Ag4Cu2Ga (I4/mmm)

This crystal was modelled from Au4Cu2Ga (I4/mmm) by replacing Au by Ag.

How was it computed?
Structure relaxed by r2SCAN in our DFT code. Relaxed separately: PBEsol (our DFT code) and the machine-learned potential PET-OMat-S.

Computing times, on virtual CPUs of a shared AMD EPYC server
Method | k-points | One run
r2SCAN (our DFT code) | 8×8×8 | 54 s on 1 CPU
r2SCAN (VASP) | 8×8×8 | not given
PBEsol (our DFT code) | 8×8×8 | 32 s on 1 CPU
r2SCAN+D3(BJ) (VASP) | 8×8×8 | not given
r2SCAN-L (VASP) | 8×8×8 | not given
HSE06 (our DFT code) | 7×7×7 | 35 s on 8 CPUs
HSEsol (our DFT code) | 7×7×7 | 30 s on 8 CPUs
PET-OMat-S | n/a | under 1 s on 1 CPU
One run is the wall time to compute the 7-atom cell from scratch, at fixed geometry with those k-points, plus any analysis of its bands, orbitals and charges, which differs between methods.

A machine-learned potential finds that this structure, once disturbed, distorts and gains at least 10 meV per atom. The density of states is a broadened average over interpolated bands, and can be 20% or more from the value at the Fermi level itself.

Where are the atoms?
data_Ag4Cu2Ga
_symmetry_space_group_name_H-M 'I4/mmm'
_symmetry_Int_Tables_number 139
_cell_length_a 5.73
_cell_length_b 5.73
_cell_length_c 7.034
_cell_angle_alpha 90
_cell_angle_beta 90
_cell_angle_gamma 90
loop_
_atom_site_label
_atom_site_fract_x
_atom_site_fract_y
_atom_site_fract_z
Cu1 0 0.5 0
Ga1 0 0 0
Ag1 0.25 0.25 0.25

What does the calculation predict?
Formation energy (eV/atom): r2SCAN gives 0.125, PBEsol gives 0.110, PET-OMat-S gives 0.106
Volume per atom (Å³): r2SCAN gives 16.50, PBEsol gives 16.08, PET-OMat-S gives 17.05
Bulk modulus (GPa): PBEsol gives 113, PET-OMat-S gives 88
Density of states at E_F (states/eV per atom): r2SCAN gives 0.26, PBEsol gives 0.28
Shear modulus (GPa): PBEsol gives 32, PET-OMat-S gives 21
Debye temperature from elasticity (K): PBEsol gives 248, PET-OMat-S gives 201
Highest phonon at Γ (cm⁻¹): PBEsol gives 222, PET-OMat-S gives 201

It has no band gap in r2SCAN. It has none in HSE06 or HSEsol either.

What is known of its stability?
At 0 K, PBEsol finds it unstable, with imaginary vibration at the zone centre (down to 52i cm⁻¹). In r2SCAN it is unstable against its elements.